Relaxed structures from a DFT study of Cl on Te's site in Bi2Te3 (R-3m)

They can include metastable forms and reference structures, such as a clean host or a free molecule. Learned potentials proposed many of the starting structures, and made any amorphous part.

A periodic cell (Bi20ClTe29, charge +1), relaxed in r2SCAN+rVV10:
50
Lattice="-10.9873 3.8061 0 -2.1975 6.3435 -10.4599 -2.1975 -8.8809 -10.4599" pbc="T T T"
Bi -8.792 -0.001 -18.905
Bi -13.197 -0.013 -18.833
Te -11.065 -1.278 -17.174
Te -6.626 -1.303 -17.148
Te -13.217 2.5 -17.086
Te -8.812 2.484 -17.131
Te -13.164 -2.477 -14.292
Te -4.39 -2.482 -14.266
Te -10.96 1.329 -14.265
Te -6.592 1.292 -14.258
Te -13.172 5.153 -14.254
Te -8.803 -2.521 -14.187
Bi -13.196 7.594 -12.561
Bi -10.979 -3.775 -12.544
Bi -6.568 -3.794 -12.476
Bi -13.179 0.036 -12.531
Bi -8.803 0.038 -12.494
Bi -4.41 0.012 -12.507
Bi -10.974 3.828 -12.508
Bi -6.574 3.824 -12.541
Cl -13.176 -5.055 -10.47
Te -8.81 -5.063 -10.456
Te -4.376 -5.086 -10.464
Te -11.002 -1.265 -10.459
Te -6.599 -1.281 -10.459
Te -2.199 -1.27 -10.466
Te -8.782 2.548 -10.471
Te -4.38 2.536 -10.477
Te -6.574 6.33 -10.467
Te -11.008 6.356 -10.467
Bi -8.818 5.066 -8.459
Bi -2.19 -6.332 -8.378
Bi -8.805 -2.56 -8.389
Bi -4.409 -2.562 -8.42
Bi -6.58 1.224 -8.431
Bi -2.205 1.238 -8.391
Bi -10.974 1.255 -8.423
Bi -4.412 5.045 -8.387
Te -2.209 -3.891 -6.68
Te -4.421 -0.061 -6.661
Te -8.79 -0.021 -6.671
Te -10.996 3.75 -6.663
Te -6.584 3.79 -6.746
Te -2.22 3.743 -6.636
Te -6.57 -1.22 -3.8
Te -2.168 -1.232 -3.846
Te -4.319 2.549 -3.76
Te -8.754 2.573 -3.786
Bi -2.187 1.283 -2.096
Bi -6.595 1.266 -2.035

A periodic cell (Bi20ClTe29, charge -1), relaxed in r2SCAN+rVV10:
50
Lattice="-10.9873 3.8061 0 -2.1975 6.3435 -10.4599 -2.1975 -8.8809 -10.4599" pbc="T T T"
Bi -8.832 -0.044 -18.86
Bi -13.584 0.381 -18.841
Te -10.985 -1.315 -17.143
Te -6.61 -1.325 -17.096
Te -8.772 2.461 -17.084
Te -13.096 2.533 -16.851
Te -13.14 -2.451 -14.331
Te -13.192 5.063 -14.312
Te -8.725 -2.55 -14.169
Te -4.403 -2.544 -14.179
Te -10.94 1.29 -14.184
Te -6.594 1.267 -14.232
Bi -13.236 7.605 -12.701
Bi -10.956 -3.773 -12.607
Bi -13.178 -0.025 -12.46
Bi -4.401 -0.004 -12.494
Bi -6.619 3.807 -12.532
Bi -10.994 3.856 -12.461
Bi -8.796 -0.015 -12.415
Bi -6.575 -3.859 -12.34
Te -8.8 2.553 -10.502
Te -4.391 2.573 -10.509
Te -6.572 6.383 -10.521
Te -11.079 6.454 -10.497
Te -4.299 -5.182 -10.422
Te -8.877 -5.076 -10.406
Te -11.006 -1.341 -10.402
Te -6.579 -1.312 -10.413
Te -2.194 -1.273 -10.435
Bi -6.584 1.268 -8.463
Bi -8.852 5.201 -8.478
Bi -2.037 -6.875 -8.36
Bi -11.043 1.212 -8.351
Bi -2.212 1.277 -8.441
Bi -4.381 5.102 -8.376
Bi -8.755 -2.55 -8.346
Bi -4.322 -2.644 -8.347
Te -6.624 3.821 -6.817
Te -8.777 -0.015 -6.655
Te -4.427 -0.013 -6.697
Te -11.009 3.83 -6.704
Te -2.192 -3.869 -6.636
Te -2.277 3.793 -6.634
Te -2.24 -1.241 -3.945
Te -8.765 2.583 -3.867
Te -6.599 -1.215 -3.801
Te -4.425 2.607 -3.802
Bi -2.241 1.28 -2.221
Bi -6.63 1.28 -2.043
Cl -11.106 3.717 -0.662

A periodic cell (Bi20ClTe29, charge +1), relaxed in r2SCAN+rVV10:
50
Lattice="-10.9873 3.8061 0 -2.1975 6.3435 -10.4599 -2.1975 -8.8809 -10.4599" pbc="T T T"
Bi -13.236 -0.061 -18.856
Bi -8.788 -0.065 -18.872
Te -13.214 2.486 -17.155
Te -11.013 -1.32 -17.13
Te -6.577 -1.322 -17.114
Te -8.804 2.469 -17.107
Te -13.182 -2.468 -14.282
Te -8.755 -2.503 -14.269
Te -10.993 1.296 -14.258
Te -6.536 1.303 -14.263
Te -13.179 5.098 -14.275
Cl -4.378 -2.518 -13.823
Bi -11.006 -3.801 -12.584
Bi -8.766 0.024 -12.552
Bi -6.605 3.831 -12.561
Bi -13.158 7.645 -12.577
Bi -10.981 3.818 -12.537
Bi -6.67 -3.846 -12.416
Bi -13.113 -0.032 -12.411
Bi -4.376 0.125 -12.389
Te -8.769 -5.065 -10.533
Te -4.407 -5.086 -10.459
Te -11.017 -1.244 -10.532
Te -6.6 -1.242 -10.456
Te -8.785 2.537 -10.478
Te -4.378 2.509 -10.53
Te -6.594 6.34 -10.48
Te -10.982 6.354 -10.489
Te -13.177 2.55 -10.442
Bi -2.188 -6.36 -8.445
Bi -4.393 -2.557 -8.407
Bi -6.607 1.245 -8.41
Bi -2.194 1.249 -8.387
Bi -10.985 1.267 -8.407
Bi -8.793 5.052 -8.437
Bi -4.405 5.109 -8.389
Bi -8.747 -2.571 -8.321
Te -2.212 -3.858 -6.677
Te -4.413 -0.037 -6.661
Te -11.004 3.765 -6.662
Te -6.607 3.777 -6.678
Te -8.809 -0.041 -6.646
Te -2.239 3.803 -6.635
Te -8.754 2.578 -3.857
Te -6.586 -1.242 -3.844
Te -2.18 -1.217 -3.837
Te -4.373 2.604 -3.802
Bi -6.597 1.262 -2.097
Bi -2.194 1.282 -2.08
Te -10.977 3.792 -0.033

A periodic cell (Bi20ClTe29, charge -1), relaxed in r2SCAN+rVV10:
50
Lattice="-10.9873 3.8061 0 -2.1975 6.3435 -10.4599 -2.1975 -8.8809 -10.4599" pbc="T T T"
Bi -13.224 -0.004 -18.865
Bi -8.764 -0.028 -18.887
Te -6.601 -1.304 -17.181
Te -13.2 2.525 -17.183
Te -11.017 -1.274 -17.136
Cl -4.625 -3.145 -14.458
Te -8.789 -2.458 -14.296
Te -13.205 -2.374 -14.251
Te -10.989 1.343 -14.255
Te -8.737 5.08 -14.259
Te -6.455 1.207 -14.206
Te -13.16 5.079 -14.222
Bi -6.657 -3.858 -12.563
Bi -11.044 -3.71 -12.576
Bi -13.377 0.355 -12.554
Bi -4.216 -0.212 -12.504
Bi -8.765 0.029 -12.527
Bi -10.949 3.833 -12.513
Bi -6.532 3.752 -12.515
Bi -13.168 7.632 -12.525
Te -8.781 -5.042 -10.579
Te -2.208 -8.844 -10.492
Te -4.409 -5.018 -10.511
Te -11.059 -1.179 -10.525
Te -6.55 -1.225 -10.469
Te -4.356 2.485 -10.461
Te -10.984 6.347 -10.458
Te -6.591 6.346 -10.483
Te -8.761 2.542 -10.447
Te -13.118 2.587 -10.36
Bi -2.216 -6.341 -8.458
Bi -8.807 -2.509 -8.462
Bi -4.398 4.974 -8.499
Bi -4.401 -2.552 -8.385
Bi -6.572 1.248 -8.421
Bi -10.969 1.266 -8.362
Bi -2.189 1.287 -8.364
Bi -8.773 5.067 -8.403
Te -6.621 -3.838 -6.686
Te -2.208 -3.842 -6.654
Te -8.792 -0.053 -6.658
Te -6.603 3.793 -6.653
Te -4.403 -0.031 -6.648
Te -10.986 3.795 -6.627
Te -2.224 3.807 -6.648
Te -2.157 -1.232 -3.804
Te -4.428 2.541 -3.824
Te -8.78 2.587 -3.817
Bi -6.607 1.257 -2.062
Bi -2.174 1.325 -2.094

A periodic cell (Bi20ClTe29, atomic moments summing to 0.7 μB), relaxed in r2SCAN+rVV10:
50
Lattice="-10.9873 3.8061 0 -2.1975 6.3435 -10.4599 -2.1975 -8.8809 -10.4599" pbc="T T T"
Bi -8.753 -0.07 -18.85
Bi -13.21 -0.037 -18.868
Te -13.192 2.493 -17.157
Te -11.01 -1.314 -17.129
Te -6.575 -1.327 -17.143
Te -13.167 -2.478 -14.276
Te -8.745 -2.498 -14.28
Te -10.989 1.298 -14.275
Te -6.548 1.315 -14.291
Te -13.186 5.129 -14.294
Cl -4.417 -2.797 -13.971
Bi -10.983 -3.802 -12.567
Bi -8.76 0.026 -12.554
Bi -11.005 3.82 -12.555
Bi -6.61 3.84 -12.567
Bi -13.175 7.657 -12.56
Bi -6.644 -3.852 -12.455
Bi -13.129 -0.034 -12.451
Bi -4.39 0.067 -12.549
Te -8.771 -5.072 -10.529
Te -4.399 -5.079 -10.462
Te -11.01 -1.237 -10.534
Te -6.587 -1.228 -10.485
Te -2.214 -1.239 -10.467
Te -4.397 2.499 -10.544
Te -8.797 2.559 -10.498
Te -6.586 6.343 -10.484
Te -10.995 6.353 -10.493
Bi -4.374 4.998 -8.453
Bi -2.195 -6.368 -8.428
Bi -4.398 -2.544 -8.42
Bi -11.015 1.286 -8.441
Bi -6.608 1.262 -8.433
Bi -2.221 1.279 -8.415
Bi -8.79 5.059 -8.433
Bi -8.748 -2.543 -8.349
Te -6.6 -3.847 -6.663
Te -2.225 -3.82 -6.684
Te -8.824 -0.012 -6.678
Te -4.427 -0.016 -6.681
Te -11.017 3.783 -6.687
Te -6.611 3.789 -6.679
Te -2.206 3.805 -6.627
Te -6.599 -1.231 -3.845
Te -2.182 -1.204 -3.841
Te -8.763 2.583 -3.84
Te -4.383 2.588 -3.808
Bi -6.599 1.267 -2.075
Bi -2.197 1.288 -2.076
Te -10.978 3.816 -0.025

A periodic cell (Bi38ClTe56, charge +1), relaxed in r2SCAN+rVV10:
95
Lattice="-4.3949 10.1496 -10.4599 -15.3822 3.8061 0 -4.3949 12.687 10.4599" pbc="T T T"
Bi -17.575 12.678 -8.399
Bi -13.186 12.709 -8.439
Bi -8.794 12.682 -8.41
Te -4.401 7.608 -6.695
Te -15.439 11.447 -6.733
Te -11.01 11.426 -6.707
Te -6.6 11.421 -6.692
Te -17.584 15.225 -6.699
Te -13.192 15.229 -6.701
Te -8.796 15.235 -6.701
Te -6.593 6.332 -3.752
Te -8.796 10.148 -3.757
Te -4.398 10.148 -3.762
Te -17.58 10.155 -3.758
Te -13.189 10.158 -3.767
Te -15.383 13.963 -3.763
Te -10.977 13.97 -3.759
Te -6.595 13.969 -3.755
Te -17.578 17.759 -3.762
Te -13.181 17.761 -3.757
Te -11.024 6.319 -3.732
Te -8.786 17.821 -3.722
Bi -13.163 5.088 -2.065
Bi -13.184 12.692 -2.056
Bi -17.57 20.296 -2.051
Bi -8.786 20.289 -2.058
Bi -8.771 5.06 -2.019
Bi -4.377 5.099 -2.024
Bi -15.379 8.889 -2.042
Bi -10.99 8.903 -2.023
Bi -6.597 8.887 -2.044
Bi -17.571 12.697 -2.045
Bi -8.781 12.7 -2.043
Bi -19.774 16.488 -2.047
Bi -15.383 16.501 -2.044
Bi -11.002 16.494 -2.019
Bi -6.569 16.496 -2.017
Bi -13.181 20.298 -2.041
Cl -15.38 3.811 -0.002
Te -11 3.804 -0.004
Te -6.598 3.807 0.004
Te -2.199 3.799 0
Te -13.194 7.603 -0.005
Te -8.797 7.611 -0.004
Te -4.395 7.609 -0.002
Te -15.38 11.423 -0.008
Te -10.992 11.414 -0.002
Te -6.593 11.415 -0.001
Te -17.579 15.229 0
Te -13.181 15.23 0.001
Te -8.792 15.221 0.006
Te -19.778 19.035 0.001
Te -15.376 19.033 0.003
Te -10.979 19.041 0.004
Te -21.974 22.845 -0.001
Te -17.575 22.837 -0.004
Te -13.173 22.84 0.004
Bi -10.991 6.347 2.04
Bi -6.602 6.349 2.05
Bi -17.604 10.147 2.016
Bi -13.171 10.149 2.018
Bi -8.79 10.143 2.043
Bi -4.399 10.156 2.046
Bi -15.392 13.943 2.042
Bi -6.601 13.947 2.043
Bi -13.183 17.74 2.021
Bi -17.575 17.756 2.043
Bi -8.794 17.755 2.041
Bi -19.796 21.544 2.023
Bi -15.402 21.584 2.018
Bi -15.387 6.354 2.055
Bi -10.989 13.952 2.054
Bi -11.01 21.556 2.065
Te -15.387 8.822 3.72
Te -13.148 20.324 3.73
Te -10.991 8.883 3.757
Te -6.595 8.886 3.762
Te -17.578 12.675 3.754
Te -13.195 12.673 3.758
Te -8.79 12.681 3.762
Te -19.774 16.496 3.761
Te -15.376 16.496 3.756
Te -10.984 16.486 3.764
Te -6.593 16.489 3.757
Te -17.58 20.311 3.751
Te -15.377 11.409 6.7
Te -10.98 11.416 6.7
Te -6.588 11.419 6.697
Te -17.573 15.223 6.691
Te -13.162 15.218 6.706
Te -8.734 15.196 6.732
Te -19.771 19.035 6.694
Bi -10.987 13.936 8.438
Bi -15.379 13.962 8.409
Bi -6.598 13.966 8.398

A periodic cell (Bi20ClTe29, charge +1), relaxed in HSE06:
50
Lattice="-10.9873 3.8061 0 -2.1975 6.3435 -10.4599 -2.1975 -8.8809 -10.4599" pbc="T T T"
Bi -8.79 -0.002 -18.914
Bi -13.196 -0.015 -18.843
Te -11.061 -1.271 -17.203
Te -6.623 -1.296 -17.176
Te -13.212 2.508 -17.117
Te -13.166 -2.486 -14.263
Te -8.805 -2.526 -14.158
Te -4.394 -2.49 -14.235
Te -10.964 1.321 -14.237
Te -6.595 1.285 -14.23
Te -13.175 5.144 -14.226
Te -8.77 5.118 -14.232
Bi -13.197 7.593 -12.553
Bi -10.979 -3.776 -12.536
Bi -6.571 -3.794 -12.467
Bi -13.18 0.035 -12.522
Bi -8.805 0.04 -12.485
Bi -4.411 0.014 -12.497
Bi -10.974 3.828 -12.501
Bi -6.576 3.824 -12.532
Cl -13.176 -5.055 -10.47
Te -8.811 -5.064 -10.455
Te -4.377 -5.084 -10.464
Te -11.001 -1.267 -10.459
Te -6.598 -1.28 -10.46
Te -2.199 -1.27 -10.466
Te -8.783 2.548 -10.47
Te -4.38 2.538 -10.477
Te -6.573 6.331 -10.468
Te -11.008 6.354 -10.468
Bi -8.815 5.066 -8.469
Bi -2.189 -6.332 -8.386
Bi -8.802 -2.561 -8.399
Bi -4.408 -2.561 -8.428
Bi -6.578 1.223 -8.44
Bi -2.204 1.239 -8.4
Bi -10.973 1.254 -8.433
Bi -4.412 5.045 -8.396
Te -6.581 3.795 -6.774
Te -6.612 -3.855 -6.7
Te -2.207 -3.882 -6.708
Te -4.417 -0.054 -6.688
Te -8.786 -0.014 -6.699
Te -10.992 3.757 -6.694
Te -2.218 3.751 -6.664
Te -2.172 -1.239 -3.816
Te -8.758 2.566 -3.758
Te -4.323 2.542 -3.731
Bi -2.189 1.285 -2.087
Bi -6.597 1.267 -2.025

A periodic cell (Bi20ClTe29, charge -1), relaxed in HSE06:
50
Lattice="-10.9873 3.8061 0 -2.1975 6.3435 -10.4599 -2.1975 -8.8809 -10.4599" pbc="T T T"
Bi -8.831 -0.05 -18.857
Bi -13.593 0.402 -18.833
Te -10.967 -1.333 -17.169
Te -6.596 -1.335 -17.124
Te -8.765 2.463 -17.112
Te -13.1 2.545 -16.864
Te -13.146 -2.447 -14.314
Te -13.195 5.056 -14.298
Te -4.395 -2.541 -14.158
Te -10.948 1.302 -14.163
Te -6.598 1.269 -14.202
Te -8.804 5.131 -14.23
Te -8.728 -2.545 -14.125
Bi -13.239 7.595 -12.702
Bi -10.954 -3.769 -12.615
Bi -13.179 -0.025 -12.458
Bi -4.403 -0.004 -12.495
Bi -6.622 3.809 -12.529
Bi -10.996 3.856 -12.457
Bi -8.808 -0.002 -12.413
Bi -6.571 -3.851 -12.341
Te -8.796 2.551 -10.509
Te -4.392 2.565 -10.509
Te -11.07 6.445 -10.496
Te -6.579 6.382 -10.521
Te -4.306 -5.174 -10.429
Te -8.871 -5.074 -10.409
Te -11.001 -1.342 -10.405
Te -6.586 -1.307 -10.419
Te -2.193 -1.268 -10.435
Bi -6.581 1.258 -8.467
Bi -8.856 5.196 -8.474
Bi -2.028 -6.885 -8.357
Bi -11.045 1.212 -8.355
Bi -2.207 1.277 -8.441
Bi -4.397 5.084 -8.365
Bi -8.753 -2.555 -8.349
Bi -4.314 -2.646 -8.348
Te -6.628 3.808 -6.857
Te -8.773 -0.018 -6.683
Te -4.42 -0.012 -6.724
Te -11.013 3.831 -6.726
Te -2.277 3.8 -6.653
Te -2.183 -3.837 -6.643
Te -2.241 -1.244 -3.926
Te -8.767 2.572 -3.841
Te -4.423 2.608 -3.77
Bi -2.246 1.278 -2.218
Bi -6.631 1.28 -2.039
Cl -11.104 3.713 -0.675

A periodic cell (Bi20ClTe29, net moment 1 μB), relaxed in HSE06:
50
Lattice="-10.9873 3.8061 0 -2.1975 6.3435 -10.4599 -2.1975 -8.8809 -10.4599" pbc="T T T"
Bi -8.79 0.001 -18.909
Bi -13.217 0.008 -18.829
Te -11.044 -1.279 -17.217
Te -6.619 -1.303 -17.177
Te -13.205 2.513 -17.098
Te -13.164 -2.491 -14.267
Te -4.397 -2.507 -14.224
Te -10.973 1.317 -14.231
Te -6.592 1.295 -14.235
Te -13.176 5.134 -14.22
Te -8.775 5.115 -14.229
Te -8.799 -2.528 -14.142
Bi -13.21 7.634 -12.561
Bi -10.983 -3.781 -12.54
Bi -13.191 0.025 -12.52
Bi -8.813 0.028 -12.485
Bi -4.41 0.019 -12.503
Bi -10.993 3.829 -12.501
Bi -6.588 3.816 -12.528
Bi -6.574 -3.807 -12.444
Cl -13.182 -5.069 -10.468
Te -8.824 -5.07 -10.451
Te -4.37 -5.097 -10.462
Te -10.999 -1.264 -10.453
Te -6.603 -1.278 -10.454
Te -2.198 -1.269 -10.466
Te -8.78 2.546 -10.477
Te -4.384 2.533 -10.479
Te -6.559 6.338 -10.479
Te -11.014 6.365 -10.469
Bi -8.811 5.076 -8.488
Bi -2.173 -6.367 -8.372
Bi -4.39 -2.562 -8.429
Bi -8.795 -2.548 -8.403
Bi -10.973 1.249 -8.427
Bi -6.57 1.238 -8.446
Bi -2.192 1.244 -8.41
Bi -4.401 5.049 -8.39
Te -6.585 3.797 -6.79
Te -2.207 -3.867 -6.711
Te -6.609 -3.847 -6.702
Te -8.791 -0.028 -6.696
Te -4.409 -0.048 -6.7
Te -10.987 3.774 -6.707
Te -2.219 3.759 -6.663
Te -2.178 -1.245 -3.833
Te -8.764 2.572 -3.755
Te -4.34 2.548 -3.714
Bi -2.167 1.261 -2.103
Bi -6.594 1.266 -2.023

A periodic cell (Bi20ClTe29, charge +1), relaxed in DD-RSH-CAM:
50
Lattice="-10.9873 3.8061 0 -2.1975 6.3435 -10.4599 -2.1975 -8.8809 -10.4599" pbc="T T T"
Bi -8.792 -0.001 -18.905
Bi -13.197 -0.013 -18.833
Te -11.065 -1.278 -17.174
Te -6.626 -1.303 -17.148
Te -13.217 2.5 -17.086
Te -8.812 2.484 -17.131
Te -13.164 -2.477 -14.292
Te -4.39 -2.482 -14.266
Te -10.96 1.329 -14.265
Te -6.592 1.292 -14.258
Te -13.172 5.153 -14.254
Te -8.803 -2.521 -14.187
Bi -13.196 7.594 -12.561
Bi -10.979 -3.775 -12.544
Bi -6.568 -3.794 -12.476
Bi -13.179 0.036 -12.531
Bi -8.803 0.038 -12.494
Bi -4.41 0.012 -12.507
Bi -10.974 3.828 -12.508
Bi -6.574 3.824 -12.541
Cl -13.176 -5.055 -10.47
Te -8.81 -5.063 -10.456
Te -4.376 -5.086 -10.464
Te -11.002 -1.265 -10.459
Te -6.599 -1.281 -10.459
Te -2.199 -1.27 -10.466
Te -8.782 2.548 -10.471
Te -4.38 2.536 -10.477
Te -6.574 6.33 -10.467
Te -11.008 6.356 -10.467
Bi -8.818 5.066 -8.459
Bi -2.19 -6.332 -8.378
Bi -8.805 -2.56 -8.389
Bi -4.409 -2.562 -8.42
Bi -6.58 1.224 -8.431
Bi -2.205 1.238 -8.391
Bi -10.974 1.255 -8.423
Bi -4.412 5.045 -8.387
Te -2.209 -3.891 -6.68
Te -4.421 -0.061 -6.661
Te -8.79 -0.021 -6.671
Te -10.996 3.75 -6.663
Te -6.584 3.79 -6.746
Te -2.22 3.743 -6.636
Te -6.57 -1.22 -3.8
Te -2.168 -1.232 -3.846
Te -4.319 2.549 -3.76
Te -8.754 2.573 -3.786
Bi -2.187 1.283 -2.096
Bi -6.595 1.266 -2.035

A periodic cell (Bi20ClTe29, charge -1), relaxed in DD-RSH-CAM:
50
Lattice="-10.9873 3.8061 0 -2.1975 6.3435 -10.4599 -2.1975 -8.8809 -10.4599" pbc="T T T"
Bi -8.833 -0.047 -18.848
Bi -13.589 0.387 -18.831
Te -10.98 -1.33 -17.142
Te -6.599 -1.328 -17.098
Te -8.769 2.458 -17.08
Te -13.111 2.535 -16.848
Te -13.142 -2.445 -14.345
Te -13.193 5.068 -14.322
Te -4.395 -2.539 -14.185
Te -10.944 1.305 -14.189
Te -6.596 1.273 -14.232
Te -8.725 -2.542 -14.148
Bi -13.237 7.604 -12.705
Bi -10.954 -3.77 -12.625
Bi -13.176 -0.025 -12.469
Bi -4.402 -0.004 -12.505
Bi -6.619 3.81 -12.54
Bi -10.995 3.858 -12.467
Bi -8.803 -0.004 -12.422
Bi -6.571 -3.851 -12.349
Te -8.798 2.553 -10.507
Te -4.392 2.567 -10.507
Te -11.071 6.447 -10.497
Te -6.578 6.382 -10.518
Te -4.306 -5.177 -10.428
Te -8.873 -5.073 -10.41
Te -11.002 -1.344 -10.405
Te -6.583 -1.308 -10.416
Te -2.194 -1.271 -10.434
Bi -6.584 1.259 -8.457
Bi -8.859 5.196 -8.466
Bi -2.038 -6.871 -8.353
Bi -2.209 1.278 -8.432
Bi -4.391 5.088 -8.356
Bi -8.755 -2.556 -8.338
Bi -4.318 -2.647 -8.337
Bi -11.043 1.211 -8.343
Te -6.635 3.807 -6.837
Te -8.774 -0.024 -6.652
Te -4.423 -0.016 -6.696
Te -11.016 3.828 -6.696
Te -2.186 -3.852 -6.615
Te -2.273 3.794 -6.624
Te -2.237 -1.246 -3.958
Te -8.767 2.575 -3.869
Te -6.602 -1.208 -3.799
Te -4.415 2.609 -3.793
Bi -2.237 1.273 -2.227
Bi -6.63 1.281 -2.05
Cl -11.097 3.72 -0.668

A periodic cell (Bi20ClTe29, net moment 1 μB), relaxed in DD-RSH-CAM:
50
Lattice="-10.9873 3.8061 0 -2.1975 6.3435 -10.4599 -2.1975 -8.8809 -10.4599" pbc="T T T"
Bi -8.794 0.002 -18.901
Bi -13.227 0.019 -18.826
Te -11.051 -1.285 -17.192
Te -6.623 -1.303 -17.154
Te -13.212 2.514 -17.061
Te -13.172 -2.483 -14.304
Te -4.393 -2.505 -14.26
Te -10.973 1.323 -14.263
Te -6.59 1.302 -14.266
Te -13.175 5.138 -14.252
Te -8.772 5.117 -14.256
Te -8.787 -2.525 -14.155
Bi -13.21 7.644 -12.562
Bi -10.995 -3.784 -12.545
Bi -6.569 -3.808 -12.451
Bi -13.19 0.026 -12.531
Bi -8.811 0.032 -12.495
Bi -4.408 0.015 -12.515
Bi -10.993 3.83 -12.508
Bi -6.583 3.818 -12.537
Cl -13.182 -5.067 -10.469
Te -8.829 -5.069 -10.453
Te -4.361 -5.104 -10.461
Te -11.005 -1.265 -10.453
Te -6.606 -1.278 -10.455
Te -2.198 -1.269 -10.465
Te -8.777 2.546 -10.476
Te -4.379 2.532 -10.479
Te -6.556 6.337 -10.477
Te -11.021 6.373 -10.47
Bi -8.814 5.077 -8.481
Bi -2.174 -6.377 -8.372
Bi -8.8 -2.551 -8.394
Bi -4.39 -2.563 -8.421
Bi -6.572 1.236 -8.436
Bi -2.193 1.244 -8.399
Bi -10.976 1.253 -8.415
Bi -4.39 5.051 -8.384
Te -6.596 3.793 -6.774
Te -2.208 -3.872 -6.678
Te -6.611 -3.849 -6.675
Te -4.41 -0.054 -6.667
Te -8.792 -0.033 -6.665
Te -10.991 3.774 -6.673
Te -2.213 3.752 -6.626
Te -2.172 -1.246 -3.87
Te -8.761 2.571 -3.778
Te -4.332 2.554 -3.74
Bi -2.157 1.25 -2.105
Bi -6.59 1.266 -2.031
